Relaxed structures: SnSiC2

One point defect at a time was put into SnSiC2: C vacancy (site 1 of 6); C-on-Si antisite (site 3 of 3). The perfect cell has 36 atoms. Its lattice was held, and the atoms relaxed.

SnSiC2 (P3m1), relaxed in PBEsol (VASP):
{"group": "P3m1", "cell": {"a": 3.326, "c": 16.38}, "sites": [["C", "1a", 0, 0, 0.0204], ["C", "1a", 0, 0, 0.505], ["C", "1b", "1/3", "2/3", 0.1695], ["C", "1b", "1/3", "2/3", 0.6524], ["C", "1c", "2/3", "1/3", 0.3194], ["C", "1c", "2/3", "1/3", 0.8382], ["Si", "1a", 0, 0, 0.1333], ["Si", "1a", 0, 0, 0.618], ["Si", "1b", "1/3", "2/3", 0.2847], ["Sn", "1b", "1/3", "2/3", 0.7867], ["Sn", "1c", "2/3", "1/3", 0.4534], ["Sn", "1c", "2/3", "1/3", 0.969]]}

A neutral C vacancy (site 1 of 6) in SnSiC2 (P3m1), 36-atom cell, spin-polarized, relaxed in PBEsol (VASP):
{"group": "P31m", "cell": {"a": 5.76, "c": 16.38}, "sites": [["C", "1a", 0, 0, 0.4951], ["C", "2b", "1/3", "2/3", 0.4954], ["C", "2b", "1/3", "2/3", 0.9806], ["C", "3c", 0, 0.3332, 0.6806], ["C", "3c", 0, 0.3341, 0.1626], ["C", "3c", 0, 0.6637, 0.8301], ["C", "3c", 0, 0.6664, 0.3483], ["Si", "1a", 0, 0, 0.3821], ["Si", "1a", 0, 0, 0.8607], ["Si", "2b", "1/3", "2/3", 0.3822], ["Si", "2b", "1/3", "2/3", 0.8666], ["Si", "3c", 0, 0.6675, 0.7144], ["Sn", "3c", 0, 0.3064, 0.0312], ["Sn", "3c", 0, 0.3332, 0.5464], ["Sn", "3c", 0, 0.6671, 0.2138]]}

A neutral C-on-Si antisite (site 3 of 3) in SnSiC2 (P3m1), 36-atom cell, relaxed in PBEsol (VASP):
{"group": "P31m", "cell": {"a": 5.76, "c": 16.38}, "sites": [["C", "1a", 0, 0, 0.3847], ["C", "1a", 0, 0, 0.4795], ["C", "1a", 0, 0, 0.9802], ["C", "2b", "1/3", "2/3", 0.4964], ["C", "2b", "1/3", "2/3", 0.9795], ["C", "3c", 0, 0.3306, 0.6783], ["C", "3c", 0, 0.3367, 0.1637], ["C", "3c", 0, 0.6659, 0.8294], ["C", "3c", 0, 0.7044, 0.3518], ["Si", "1a", 0, 0, 0.8665], ["Si", "2b", "1/3", "2/3", 0.3846], ["Si", "2b", "1/3", "2/3", 0.8663], ["Si", "3c", 0, 0.6672, 0.7136], ["Sn", "3c", 0, 0.3254, 0.5432], ["Sn", "3c", 0, 0.3345, 0.0322], ["Sn", "3c", 0, 0.6716, 0.2164]]}
